Relaxed structures: C6H2B2Cl2Se4

In C6H2B2Cl2Se4 at 2 GPa, every Se atom was replaced by S or Te. Each began in the structure of C6H2B2Cl2Se4, and the atoms and the lattice relaxed at 2 GPa within its symmetry.

C6H2B2Cl2Se4 (P-1), at 2 GPa, relaxed in HSE06+D3 (VASP):
{"group": "P-1", "cell": {"a": 3.925, "b": 7.059, "c": 10.036, "alpha": 81.17, "beta": 86.85, "gamma": 80.97}, "sites": [["B", "2i", 0.2459, 0.7283, 0.3016], ["C", "2i", 0.042, 0.4889, 0.1376], ["C", "2i", 0.0833, 0.6597, 0.9107], ["C", "2i", 0.1229, 0.6491, 0.0482], ["Cl", "2i", 0.3355, 0.8457, 0.4319], ["H", "2i", 0.1505, 0.7827, 0.8416], ["Se", "2i", 0.1065, 0.4767, 0.3238], ["Se", "2i", 0.2698, 0.853, 0.1194]]}

C6H2B2Cl2S4 (P-1), at 2 GPa, relaxed in HSE06+D3 (VASP):
{"group": "P-1", "cell": {"a": 3.802, "b": 6.864, "c": 9.779, "alpha": 78.4, "beta": 88.69, "gamma": 82.31}, "sites": [["B", "2i", 0.2372, 0.7282, 0.2916], ["C", "2i", 0.0387, 0.4883, 0.1423], ["C", "2i", 0.0887, 0.6675, 0.9035], ["C", "2i", 0.1256, 0.6557, 0.0458], ["Cl", "2i", 0.3294, 0.8511, 0.4222], ["H", "2i", 0.1601, 0.7955, 0.8293], ["S", "2i", 0.0943, 0.4866, 0.3184], ["S", "2i", 0.2692, 0.8457, 0.1136]]}

C6H2B2Cl2S4 (P-1), at 2 GPa, relaxed in rVV10 (our DFT code):
{"group": "P-1", "cell": {"a": 3.745, "b": 6.908, "c": 9.668, "alpha": 78.1, "beta": 87.53, "gamma": 81.12}, "sites": [["B", "2i", 0.2371, 0.7283, 0.2956], ["C", "2i", 0.0403, 0.4875, 0.1447], ["C", "2i", 0.086, 0.6687, 0.9004], ["C", "2i", 0.1243, 0.6559, 0.0453], ["Cl", "2i", 0.3292, 0.8542, 0.4268], ["H", "2i", 0.1551, 0.7973, 0.824], ["S", "2i", 0.0976, 0.4847, 0.3255], ["S", "2i", 0.2663, 0.8478, 0.1135]]}

C6H2B2Cl2S4 (P-1), at 2 GPa, relaxed in r2SCAN+D3(BJ) (our DFT code):
{"group": "P-1", "cell": {"a": 3.73, "b": 6.87, "c": 9.737, "alpha": 78.39, "beta": 88.03, "gamma": 81.36}, "sites": [["B", "2i", 0.2362, 0.7281, 0.2933], ["C", "2i", 0.0377, 0.4882, 0.143], ["C", "2i", 0.0889, 0.6677, 0.9026], ["C", "2i", 0.1249, 0.6557, 0.0457], ["Cl", "2i", 0.3296, 0.8524, 0.4237], ["H", "2i", 0.1606, 0.7955, 0.8279], ["S", "2i", 0.0926, 0.486, 0.3211], ["S", "2i", 0.2677, 0.8464, 0.1139]]}

C6H2B2Cl2Te4 (P-1), at 2 GPa, relaxed in HSE06+D3 (VASP):
{"group": "P-1", "cell": {"a": 4.124, "b": 6.395, "c": 11.434, "alpha": 88.23, "beta": 87.13, "gamma": 85.1}, "sites": [["B", "2i", 0.3177, 0.6776, 0.3176], ["C", "2i", 0.0494, 0.4564, 0.1188], ["C", "2i", 0.1057, 0.6809, 0.9469], ["C", "2i", 0.1544, 0.6395, 0.0649], ["Cl", "2i", 0.4201, 0.7716, 0.4503], ["H", "2i", 0.1909, 0.8219, 0.9056], ["Te", "2i", 0.1175, 0.3863, 0.2959], ["Te", "2i", 0.3547, 0.8627, 0.1618]]}

C6H2B2Cl2Te4 (P-1), at 2 GPa, relaxed in rVV10 (our DFT code):
{"group": "P-1", "cell": {"a": 4.129, "b": 6.363, "c": 11.345, "alpha": 87.32, "beta": 85.88, "gamma": 83.74}, "sites": [["B", "2i", 0.3274, 0.6762, 0.3184], ["C", "2i", 0.0524, 0.4552, 0.1204], ["C", "2i", 0.1093, 0.6803, 0.9429], ["C", "2i", 0.1605, 0.6377, 0.0625], ["Cl", "2i", 0.4268, 0.7757, 0.4515], ["H", "2i", 0.1976, 0.8204, 0.8984], ["Te", "2i", 0.1265, 0.3803, 0.302], ["Te", "2i", 0.3622, 0.8653, 0.1578]]}

C6H2B2Cl2Te4 (P-1), at 2 GPa, relaxed in r2SCAN+D3(BJ) (our DFT code):
{"group": "P-1", "cell": {"a": 4.128, "b": 6.359, "c": 11.318, "alpha": 87.24, "beta": 86.09, "gamma": 84.07}, "sites": [["B", "2i", 0.3298, 0.6749, 0.316], ["C", "2i", 0.0548, 0.455, 0.1199], ["C", "2i", 0.1079, 0.6799, 0.9429], ["C", "2i", 0.1616, 0.6373, 0.062], ["Cl", "2i", 0.4331, 0.7725, 0.4481], ["H", "2i", 0.1943, 0.8197, 0.8985], ["Te", "2i", 0.1314, 0.3815, 0.2993], ["Te", "2i", 0.3638, 0.8614, 0.156]]}
